Hexagonal DyCo6Ge6 from first principles

The starting structure is Materials Project mp-1104374.

Method
VASP relaxed the atoms and the lattice in PBE, with PBE PAW potentials (Co, Ge_d, Dy_3), a 520 eV cutoff, Gaussian smearing of 0.1 eV and 6×6×4 k-points along the computed cell's own vectors. The spins are collinear and spin–orbit coupling is left out, so no moment has an orbital part. An atom's moment is the part within a sphere round it, so the atoms' moments needn't add up to the cell's.

Computing times, on virtual CPUs of a shared Intel Xeon server
Method | k-points | Work | Runs | Total CPU time
PBE (VASP) | 6×6×4 | 1 cell of 13 atoms, relaxed | 5 | 3 h
A total includes any relaxation, mostly from another method's geometry, and further runs for band edges, spin states, other properties or references, whose cells and meshes can differ.

The 4f electrons of Dy are frozen in the core, as in Dy³⁺, so no computed moment includes theirs. By Hund's rules the free ion has 10 μB, from spin and orbit together, and a crystal's field can lower that. The PBE formation energy is against the pure elements, each relaxed by the same method, and has no fitted corrections. In a test on known compounds, such values lay typically 0.05 eV per atom from measured enthalpies, and over 0.18 in one case of ten. It doesn't show whether the crystal is stable against other compounds.

Structure
The crystal is hexagonal (P6/mmm). Its 13-atom cell in extended XYZ format, in Å:
13
Lattice="5.1004 0 0 -2.5502 4.4171 0 0 0 7.8453" pbc="T T T"
Co 1.275 2.209 5.874
Co 2.55 0 5.874
Co -1.275 2.209 5.874
Co 1.275 2.209 1.972
Co 2.55 0 1.972
Co -1.275 2.209 1.972
Ge 2.55 1.472 0
Ge 0 2.945 0
Ge 2.55 1.472 3.923
Ge 0 2.945 3.923
Ge 0 0 5.14
Ge 0 0 2.705
Dy 0 0 0

Spin moments in μB, without the 4f electrons of Dy, in the same order of atoms:
PBE: 0.00 0.00 0.00 0.00 0.00 0.00 0.00 0.00 0.00 0.00 0.00 0.00 0.00

Results
Property | Method and value
Net spin moment of the 13-atom cell, without the 4f electrons of Dy | PBE gives 0.00 μB
Formation energy | PBE gives −0.340 eV/atom
Volume | PBE gives 13.60 Å³ per atom

In PBE the state given has no atom with a moment of 0.1 μB or more, and no gap or one of under 0.1 eV. Its spins started with sizes of 2.5 μB on Co. The crystal was first relaxed from a start with parallel spins, and two other patterns of signs were then tried at that geometry. Both ended with much the same moments as the first. An order that wasn't tried may lie lower. The relaxation kept the symmetry of the atoms and their starting spins. Any distortions of under 0.02 Å were then averaged out.